Relaxed structures from a DFT study of La on Ge's site in GeO2 (P3121)

They can include metastable forms and reference structures, such as a clean host or a free molecule. Learned potentials proposed many of the starting structures, and made any amorphous part.

A periodic cell (23 Ge, 1 La and 48 O atoms, net moment 1 μB), relaxed in DD-RSH-CAM:
72
Lattice="-4.9875 -8.6387 0 -9.9751 0 0 0 0 -11.3487" pbc="T T T"
Ge -11.096 -2.132 -11.298
Ge -6.102 -1.928 -11.291
O -4.143 -4.085 -11.221
O -6.891 -0.493 -10.866
O -9.154 -4.813 -10.743
O -1.472 -0.559 -10.653
O -8.603 -7.423 -10.061
O -4.194 -6.16 -10.02
O -11.211 -3.243 -10.004
O -6.06 -3.022 -9.974
La -13.752 -8.539 -9.939
Ge -5.006 -4.393 -9.625
Ge -7.58 -8.635 -9.443
Ge -10.156 -4.453 -9.392
O -11.125 -5.807 -8.95
O -6.283 -5.286 -8.786
O -3.602 -1.22 -8.85
O -9.103 -1.582 -8.683
O -6.49 -8.025 -8.27
O -3.984 -3.914 -8.295
O -11.867 -8.205 -8.049
O -9.301 -4.152 -7.934
Ge -6.108 -6.481 -7.594
Ge -3.583 -2.413 -7.608
Ge -11.074 -6.704 -7.501
Ge -8.719 -2.603 -7.412
O -4.498 -6.823 -7.057
O -7.066 -2.728 -6.969
O -1.999 -2.574 -6.966
O -9.494 -7.011 -6.93
O -4.559 -1.833 -6.313
O -11.983 -6.094 -6.189
O -7.005 -6.102 -6.181
O -9.469 -2.018 -5.967
Ge -3.635 -6.292 -5.67
Ge -6.152 -2.018 -5.716
Ge -8.603 -6.328 -5.614
Ge -11.13 -2.044 -5.573
O -6.772 -0.502 -5.178
O -9.232 -4.833 -5.066
O -4.235 -4.782 -5.136
O -1.682 -0.495 -5.068
O -13.697 -7.398 -4.358
O -8.652 -7.392 -4.27
O -11.301 -3.131 -4.253
O -6.178 -2.995 -4.301
Ge -5.191 -4.29 -3.795
Ge -7.694 -0.031 -3.799
Ge -10.206 -4.341 -3.736
Ge -2.658 -0.031 -3.733
O -6.226 -5.558 -3.271
O -11.189 -5.633 -3.204
O -3.638 -1.323 -3.216
O -8.685 -1.266 -3.14
O -11.69 -8.193 -2.478
O -4.184 -3.869 -2.47
O -6.651 -8.165 -2.415
O -9.234 -3.855 -2.402
Ge -11.091 -6.711 -1.878
Ge -6.098 -6.62 -1.935
Ge -8.541 -2.387 -1.842
Ge -3.665 -2.353 -1.83
O -4.468 -6.715 -1.377
O -9.483 -6.9 -1.325
O -6.959 -2.67 -1.289
O -2.041 -2.597 -1.297
O -6.965 -6.063 -0.561
O -11.975 -6.029 -0.558
O -4.557 -1.53 -0.633
O -9.477 -1.795 -0.481
Ge -3.646 -5.669 -0.26
Ge -8.569 -6.298 -0.005

A periodic cell (24 Ge and 48 O atoms), relaxed in HSE06:
72
Lattice="-4.9875 -8.6387 0 -9.9751 0 0 0 0 -11.3487" pbc="T T T"
O -4.276 -4.744 -10.851
O -6.736 -0.427 -10.854
O -9.226 -4.752 -10.838
O -1.746 -0.428 -10.84
O -8.766 -7.367 -9.994
O -13.72 -7.333 -9.979
O -11.237 -3.03 -9.995
O -6.263 -3.02 -9.972
Ge -10.214 -4.329 -9.469
Ge -5.252 -4.33 -9.472
Ge -7.71 -0.006 -9.472
Ge -2.74 -0.017 -9.469
O -8.736 -1.308 -8.95
O -11.239 -5.629 -8.945
O -6.281 -5.623 -8.942
O -3.751 -1.327 -8.949
O -11.698 -8.242 -8.105
O -6.737 -8.234 -8.101
O -9.224 -3.907 -8.101
O -4.245 -3.928 -8.11
Ge -11.094 -6.702 -7.579
Ge -6.119 -6.698 -7.582
Ge -8.609 -2.371 -7.578
Ge -3.618 -2.396 -7.581
O -9.45 -6.918 -7.066
O -4.468 -6.932 -7.078
O -1.981 -2.639 -7.061
O -6.975 -2.613 -7.05
O -11.952 -6.071 -6.201
O -6.958 -6.068 -6.19
O -4.472 -1.752 -6.205
O -9.473 -1.712 -6.22
Ge -13.596 -6.3 -5.694
Ge -8.604 -6.285 -5.682
Ge -11.105 -1.975 -5.692
Ge -6.112 -1.974 -5.681
O -4.242 -4.765 -5.174
O -9.212 -4.745 -5.161
O -6.713 -0.432 -5.156
O -1.77 -0.448 -5.172
O -13.745 -7.373 -4.33
O -8.753 -7.354 -4.316
O -11.238 -3.04 -4.32
O -6.246 -3.044 -4.313
Ge -10.215 -4.341 -3.796
Ge -5.224 -4.35 -3.797
Ge -7.724 -0.025 -3.798
Ge -2.75 -0.024 -3.798
O -11.233 -5.655 -3.294
O -6.251 -5.643 -3.266
O -8.735 -1.343 -3.293
O -3.781 -1.313 -3.262
O -11.749 -8.24 -2.409
O -6.737 -8.25 -2.432
O -9.245 -3.926 -2.41
O -4.214 -3.937 -2.439
Ge -11.118 -6.703 -1.907
Ge -6.124 -6.716 -1.9
Ge -8.613 -2.389 -1.905
Ge -3.622 -2.396 -1.907
O -4.49 -6.962 -1.367
O -9.482 -6.944 -1.38
O -6.976 -2.631 -1.383
O -1.981 -2.613 -1.389
O -6.983 -6.07 -0.53
O -11.975 -6.029 -0.548
O -4.473 -1.785 -0.515
O -9.465 -1.723 -0.54
Ge -8.623 -6.294 -0.01
Ge -3.633 -6.28 -0.011
Ge -11.102 -1.964 -0.017
Ge -6.126 -1.973 -0.013

A periodic cell (24 Ge and 48 O atoms), relaxed in DD-RSH-CAM:
72
Lattice="-4.9875 -8.6387 0 -9.9751 0 0 0 0 -11.3487" pbc="T T T"
O -9.208 -4.797 -10.811
O -4.253 -4.784 -10.822
O -6.716 -0.47 -10.827
O -1.725 -0.469 -10.814
O -8.707 -7.387 -10.035
O -13.649 -7.348 -10.019
O -11.178 -3.05 -10.037
O -6.215 -3.035 -10.014
Ge -10.177 -4.322 -9.475
Ge -5.209 -4.321 -9.478
Ge -7.673 -0.001 -9.478
Ge -2.702 -0.011 -9.477
O -11.177 -5.594 -8.916
O -6.213 -5.594 -8.918
O -8.68 -1.273 -8.928
O -3.691 -1.293 -8.921
O -11.672 -8.186 -8.147
O -6.716 -8.177 -8.143
O -4.226 -3.869 -8.144
O -9.204 -3.849 -8.14
Ge -11.083 -6.679 -7.586
Ge -6.106 -6.676 -7.588
Ge -3.611 -2.372 -7.586
Ge -8.598 -2.345 -7.588
O -4.494 -6.904 -7.056
O -9.473 -6.891 -7.038
O -6.997 -2.58 -7.025
O -2.007 -2.609 -7.035
O -9.502 -1.734 -6.253
O -11.975 -6.09 -6.241
O -6.98 -6.083 -6.231
O -4.495 -1.768 -6.242
Ge -13.587 -6.312 -5.705
Ge -8.592 -6.294 -5.69
Ge -11.102 -1.985 -5.696
Ge -6.102 -1.984 -5.689
O -9.19 -4.786 -5.137
O -4.221 -4.811 -5.147
O -6.688 -0.476 -5.125
O -1.753 -0.49 -5.145
O -13.684 -7.396 -4.374
O -8.688 -7.367 -4.352
O -11.178 -3.061 -4.358
O -6.19 -3.069 -4.359
Ge -10.179 -4.337 -3.804
Ge -5.186 -4.343 -3.806
Ge -7.687 -0.02 -3.805
Ge -2.712 -0.015 -3.802
O -11.175 -5.626 -3.272
O -8.677 -1.313 -3.27
O -6.188 -5.611 -3.239
O -3.726 -1.274 -3.233
O -6.716 -8.195 -2.47
O -4.199 -3.874 -2.479
O -11.736 -8.183 -2.447
O -9.23 -3.871 -2.449
Ge -11.114 -6.678 -1.914
Ge -6.117 -6.693 -1.905
Ge -8.608 -2.367 -1.915
Ge -3.621 -2.366 -1.91
O -9.511 -6.91 -1.356
O -7.003 -2.598 -1.359
O -2.01 -2.577 -1.365
O -4.518 -6.931 -1.342
O -7.012 -6.085 -0.571
O -12.004 -6.041 -0.59
O -4.511 -1.789 -0.557
O -9.495 -1.74 -0.583
Ge -13.601 -6.288 -0.019
Ge -8.617 -6.305 -0.019
Ge -11.098 -1.973 -0.024
Ge -6.121 -1.977 -0.018

A periodic cell (23 Ge, 1 La and 48 O atoms, charge +2, net moment 1 μB), relaxed in HSE06:
72
Lattice="-4.9875 -8.6387 0 -9.9751 0 0 0 0 -11.3487" pbc="T T T"
Ge -10.946 -2.061 -11.306
O -9.081 -4.774 -10.73
O -1.338 -0.495 -10.57
O -8.675 -7.472 -10.093
O -4.058 -6.059 -10.03
O -11.18 -3.188 -9.995
O -5.941 -3.045 -9.87
O -7.808 -1.502 -9.619
Ge -5.02 -4.527 -9.464
Ge -2.651 -0.047 -9.466
Ge -10.21 -4.527 -9.43
La -14.078 -8.169 -9.051
O -11.196 -5.882 -9.049
O -3.624 -1.378 -9.005
O -8.809 -1.9 -8.858
O -6.376 -5.436 -8.794
O -6.592 -8.103 -8.158
O -3.97 -4.038 -8.164
O -12.145 -8.206 -8.009
O -9.338 -4.298 -7.907
Ge -11.208 -6.849 -7.58
Ge -3.573 -2.443 -7.62
Ge -6.313 -6.508 -7.438
Ge -8.614 -2.893 -7.248
O -9.569 -7.065 -6.989
O -4.622 -6.833 -7.028
O -1.942 -2.563 -7.035
O -6.954 -2.861 -6.864
O -11.984 -5.975 -6.26
O -9.466 -1.739 -6.273
O -4.495 -1.724 -6.336
O -7.162 -5.965 -6.075
Ge -8.836 -6.233 -5.652
Ge -3.608 -6.247 -5.678
Ge -6.068 -1.932 -5.653
Ge -1.144 -1.852 -5.675
O -1.696 -0.25 -5.279
O -4.281 -4.717 -5.226
O -9.327 -4.615 -5.215
O -6.697 -0.388 -5.175
O -13.726 -7.362 -4.348
O -8.81 -7.239 -4.236
O -6.115 -2.875 -4.194
O -11.215 -2.823 -4.234
Ge -7.67 -8.498 -3.887
Ge -12.644 -8.609 -3.774
Ge -10.236 -4.18 -3.777
Ge -5.138 -4.241 -3.795
O -3.614 -1.25 -3.448
O -11.23 -5.536 -3.347
O -6.208 -5.484 -3.231
O -8.584 -1.323 -3.195
O -6.681 -8.163 -2.49
O -3.985 -3.834 -2.54
O -11.715 -8.11 -2.386
O -9.209 -3.889 -2.405
Ge -3.437 -2.238 -2.052
Ge -11.051 -6.568 -1.96
Ge -6.083 -6.637 -1.951
Ge -8.461 -2.42 -1.853
O -9.441 -6.838 -1.393
O -4.42 -6.82 -1.428
O -1.86 -2.495 -1.376
O -6.857 -2.859 -1.342
O -4.455 -1.571 -0.768
O -11.92 -5.795 -0.626
O -6.882 -6.09 -0.5
O -9.302 -1.782 -0.455
Ge -3.639 -5.694 -0.374
Ge -5.597 -2.737 -0.18
Ge -8.539 -6.289 -0.018
O -4.467 -4.176 -0.037

A periodic cell (23 Ge, 1 La and 48 O atoms, net moment 1 μB), relaxed in HSE06:
72
Lattice="-4.9875 -8.6387 0 -9.9751 0 0 0 0 -11.3487" pbc="T T T"
Ge -11.003 -2.162 -11.281
O -6.557 -0.265 -11.218
O -4.347 -4.41 -11.013
O -9.201 -4.843 -10.749
O -1.496 -0.583 -10.733
O -8.602 -7.44 -10.078
O -4.091 -6.952 -10.106
O -11.259 -3.276 -9.955
O -6.236 -2.725 -10.044
Ge -5.294 -4.123 -9.57
La -7.982 -0.112 -9.552
Ge -2.564 -0.026 -9.474
Ge -10.289 -4.625 -9.416
O -6.342 -5.391 -8.985
O -11.233 -5.981 -8.921
O -3.624 -1.273 -8.925
O -9.461 -1.767 -8.539
O -6.574 -8.097 -8.154
O -4.279 -3.838 -8.175
O -9.331 -4.297 -7.962
O -11.668 -8.44 -7.771
Ge -6.064 -6.505 -7.669
Ge -3.654 -2.345 -7.567
Ge -11.051 -6.908 -7.409
O -4.422 -6.791 -7.152
Ge -8.829 -2.826 -7.22
O -9.373 -6.989 -6.959
O -7.121 -2.706 -7.016
O -2.061 -2.638 -6.928
O -6.918 -5.934 -6.25
O -4.591 -1.661 -6.273
O -11.898 -6.031 -6.143
O -9.535 -1.939 -5.921
Ge -13.569 -6.229 -5.716
Ge -8.529 -6.212 -5.665
Ge -6.217 -1.906 -5.73
Ge -1.261 -1.995 -5.53
O -9.203 -4.669 -5.164
O -4.216 -4.678 -5.235
O -6.872 -0.427 -5.131
O -1.743 -0.383 -5.147
O -13.838 -7.325 -4.381
O -6.235 -2.953 -4.337
O -8.65 -7.213 -4.245
O -11.342 -3.072 -4.174
Ge -5.193 -4.249 -3.858
Ge -12.818 -8.592 -3.76
Ge -7.681 -8.558 -3.756
Ge -10.192 -4.315 -3.744
O -6.269 -5.522 -3.361
O -11.183 -5.637 -3.259
O -3.641 -1.29 -3.296
O -8.834 -1.217 -3.097
O -11.757 -8.158 -2.467
O -4.132 -3.886 -2.522
O -6.673 -8.153 -2.404
O -9.154 -3.897 -2.411
Ge -6.087 -6.571 -1.988
Ge -3.446 -2.397 -1.962
Ge -11.144 -6.665 -1.845
Ge -8.504 -2.387 -1.845
O -4.421 -6.679 -1.553
O -6.826 -2.629 -1.479
O -9.489 -6.927 -1.379
O -1.815 -2.662 -1.399
O -6.955 -5.968 -0.603
O -4.255 -1.717 -0.59
O -11.995 -5.894 -0.531
O -9.303 -1.928 -0.331
Ge -5.941 -1.81 -0.194
Ge -3.722 -5.988 -0.102
Ge -8.558 -6.321 -0.048

A periodic cell (23 Ge, 1 La and 48 O atoms, charge +2, net moment 1 μB), relaxed in DD-RSH-CAM:
72
Lattice="-4.9875 -8.6387 0 -9.9751 0 0 0 0 -11.3487" pbc="T T T"
Ge -10.948 -2.059 -11.288
O -9.083 -4.836 -10.701
O -1.327 -0.532 -10.514
O -8.622 -7.504 -10.125
O -4.029 -6.052 -10.044
O -11.102 -3.185 -9.997
O -5.957 -3.094 -9.871
O -7.777 -1.435 -9.708
Ge -5.005 -4.541 -9.483
Ge -2.631 -0.052 -9.451
Ge -10.175 -4.515 -9.42
La -14.093 -8.137 -9.004
O -11.166 -5.825 -8.992
O -3.588 -1.36 -8.967
O -8.7 -1.847 -8.91
O -6.295 -5.493 -8.803
O -6.613 -8.075 -8.155
O -3.973 -4.005 -8.215
O -12.167 -8.127 -8
O -9.285 -4.224 -7.949
Ge -11.225 -6.797 -7.557
Ge -3.576 -2.448 -7.628
Ge -6.319 -6.507 -7.436
Ge -8.572 -2.822 -7.331
O -9.622 -7.025 -6.951
O -4.66 -6.829 -6.977
O -1.978 -2.567 -7.022
O -6.973 -2.821 -6.826
O -4.512 -1.78 -6.354
O -9.504 -1.73 -6.393
O -12.04 -5.967 -6.267
O -7.2 -5.966 -6.126
Ge -3.624 -6.27 -5.657
Ge -1.127 -1.875 -5.716
Ge -8.828 -6.257 -5.644
Ge -6.052 -1.945 -5.64
O -1.694 -0.315 -5.264
O -4.282 -4.775 -5.162
O -9.322 -4.674 -5.189
O -6.671 -0.43 -5.135
O -13.687 -7.411 -4.377
O -8.747 -7.288 -4.276
O -11.136 -2.834 -4.293
O -6.06 -2.888 -4.21
Ge -7.637 -8.535 -3.89
Ge -12.612 -8.617 -3.769
Ge -10.216 -4.191 -3.797
Ge -5.128 -4.246 -3.775
O -3.561 -1.252 -3.389
O -11.202 -5.51 -3.33
O -6.196 -5.454 -3.202
O -8.501 -1.323 -3.166
O -6.652 -8.128 -2.54
O -4.02 -3.808 -2.517
O -11.724 -8.044 -2.413
O -9.23 -3.853 -2.436
Ge -6.101 -6.624 -1.963
Ge -11.078 -6.531 -1.958
Ge -3.472 -2.24 -2.011
Ge -8.477 -2.428 -1.856
O -9.505 -6.807 -1.355
O -4.463 -6.774 -1.424
O -6.926 -2.897 -1.279
O -1.936 -2.466 -1.289
O -4.536 -1.633 -0.775
O -11.981 -5.767 -0.674
O -6.933 -6.128 -0.545
O -9.347 -1.796 -0.502
Ge -3.67 -5.697 -0.373
Ge -5.647 -2.789 -0.17
Ge -8.555 -6.316 -0.019
O -4.537 -4.218 -0.025

A periodic cell (23 Ge, 1 La and 48 O atoms, net moment 1 μB), relaxed in DD-RSH-CAM:
72
Lattice="-4.9875 -8.6387 0 -9.9751 0 0 0 0 -11.3487" pbc="T T T"
Ge -11.008 -2.187 -11.281
O -6.571 -0.314 -11.237
O -4.344 -4.443 -10.997
O -9.187 -4.905 -10.709
O -1.496 -0.646 -10.695
O -8.552 -7.481 -10.133
O -4.055 -6.954 -10.128
O -6.203 -2.758 -10.073
O -11.208 -3.309 -9.983
Ge -5.267 -4.121 -9.574
La -7.936 -0.08 -9.558
Ge -2.541 -0.031 -9.477
Ge -10.26 -4.627 -9.405
O -6.285 -5.371 -8.964
O -11.194 -5.953 -8.885
O -3.582 -1.239 -8.88
O -9.415 -1.732 -8.523
O -6.572 -8.046 -8.197
O -4.268 -3.782 -8.21
O -9.325 -4.253 -7.974
O -11.687 -8.39 -7.758
Ge -6.074 -6.489 -7.67
Ge -3.663 -2.322 -7.564
Ge -11.069 -6.878 -7.396
Ge -8.835 -2.817 -7.214
O -4.467 -6.763 -7.118
O -7.156 -2.687 -6.976
O -9.423 -6.951 -6.918
O -2.109 -2.615 -6.891
O -6.965 -5.948 -6.289
O -4.638 -1.683 -6.307
O -11.945 -6.036 -6.161
O -9.582 -1.983 -5.937
Ge -8.538 -6.215 -5.661
Ge -3.61 -6.243 -5.712
Ge -6.224 -1.924 -5.721
Ge -1.276 -2.022 -5.517
O -4.221 -4.725 -5.201
O -9.206 -4.702 -5.14
O -6.875 -0.481 -5.098
O -1.735 -0.433 -5.109
O -13.795 -7.352 -4.406
O -6.192 -2.978 -4.365
O -8.598 -7.233 -4.276
O -11.321 -3.099 -4.189
Ge -5.176 -4.252 -3.855
Ge -12.8 -8.595 -3.76
Ge -7.655 -8.557 -3.756
Ge -10.182 -4.314 -3.749
O -6.237 -5.497 -3.34
O -3.59 -1.267 -3.257
O -11.143 -5.617 -3.231
O -8.791 -1.193 -3.07
O -4.128 -3.846 -2.552
O -11.763 -8.109 -2.496
O -6.666 -8.103 -2.436
O -9.164 -3.848 -2.449
Ge -6.102 -6.547 -1.991
Ge -3.453 -2.39 -1.96
Ge -11.151 -6.651 -1.854
Ge -8.518 -2.377 -1.85
O -4.464 -6.644 -1.532
O -6.868 -2.626 -1.466
O -1.855 -2.647 -1.369
O -9.531 -6.902 -1.349
O -6.999 -5.983 -0.64
O -12.031 -5.918 -0.567
O -4.304 -1.764 -0.62
O -9.34 -1.96 -0.364
Ge -5.962 -1.843 -0.205
Ge -8.565 -6.342 -0.054
Ge -3.729 -5.989 -0.114
